Relaxed structures: TaNb2Cr2N5

In TaNb2Cr2N5, every Ta atom was replaced by V, Ru, Hf or W. Each began in the structure of TaNb2Cr2N5, and the atoms and the lattice relaxed within its symmetry.

TaNb2Cr2N5 (Imm2), spin-polarized, unstable to distortion according to a learned potential, relaxed in PBEsol:
{"group": "Imm2", "cell": {"a": 3.033, "b": 4.247, "c": 15.18}, "sites": [["Cr", "2b", 0, 0.5, 0.6051], ["Cr", "2b", 0, 0.5, 0.7929], ["N", "2a", 0, 0, 0.0104], ["N", "2a", 0, 0, 0.1993], ["N", "2a", 0, 0, 0.388], ["N", "2a", 0, 0, 0.5986], ["N", "2a", 0, 0, 0.8044], ["Nb", "2b", 0, 0.5, 0.2008], ["Nb", "2b", 0, 0.5, 0.9955], ["Ta", "2b", 0, 0.5, 0.4051]]}
